Crystal record: Ti2Ge2Te7 (C2/m)

This crystal was built from Sc2Ge2O7 (C2/m) by replacing O by Te, then replacing Sc by Ga, then replacing Ga by Ti.

We optimised the atoms and lattice with plane-wave PBEsol in VASP, keeping the symmetry. We then ran r2SCAN-L (VASP) and r2SCAN (VASP) on the result. For comparison we relaxed it with the machine-learned potential PET-OMat-S.

Computing times, on virtual CPUs of a shared Intel Xeon server
Method | k-points | One run
PBEsol (VASP) | 5×5×5 | 3 min on 6 CPUs
r2SCAN-L (VASP) | 5×5×5 | 5.8 min on 4 CPUs
r2SCAN (VASP) | 5×5×5 | 6.4 min on 4 CPUs
HSE06 (VASP) | 3×3×3 | 18 min on 16 CPUs
PET-OMat-S | n/a | under 1 s on 1 CPU
One run is the wall time to compute the 11-atom cell from scratch, at fixed geometry with those k-points, plus any analysis of its bands, orbitals and charges, which differs between methods.

An atom moved by 1.0 Å as the cell relaxed, so its bonds may not be those that it was built with. The cell's proportions changed by 32% as it relaxed. A machine-learned potential finds that this structure, once disturbed, distorts and gains at least 32 meV per atom. r2SCAN-L is an orbital-free form of r2SCAN, which takes the density's Laplacian in place of the kinetic energy density. The density of states is a broadened average over interpolated bands, and can be 20% or more from the value at the Fermi level itself.

Monoclinic, C2/m (No. 12), with a = 6.745 Å, b = 12.295 Å, c = 7.853 Å, β = 103.7°
Te 2c (0, 0, 1/2), 4i (0.688, 0, 0.154), 8j (0.295, 0.2202, 0.259)
Ti 4g (0, 0.3080, 0)
Ge 4i (0.353, 0, 0.351)

At 0 K, PET-OMat-S finds it unstable, with imaginary vibration at the zone centre (down to 46i cm⁻¹).

Property | Method and value
Formation energy (eV/atom) | PBEsol gives −0.224, PET-OMat-S gives −0.258
Volume per atom (Å³) | PBEsol gives 28.76, PET-OMat-S gives 32.04
Bulk modulus (GPa) | PET-OMat-S gives 21
Density of states within 0.4 eV of E_F (states/eV per atom) | PBEsol gives 0.57, r2SCAN-L gives 0.52, r2SCAN gives 0.47

It has no band gap in PBEsol, and the states at the Fermi level are mainly Ti d and Te p.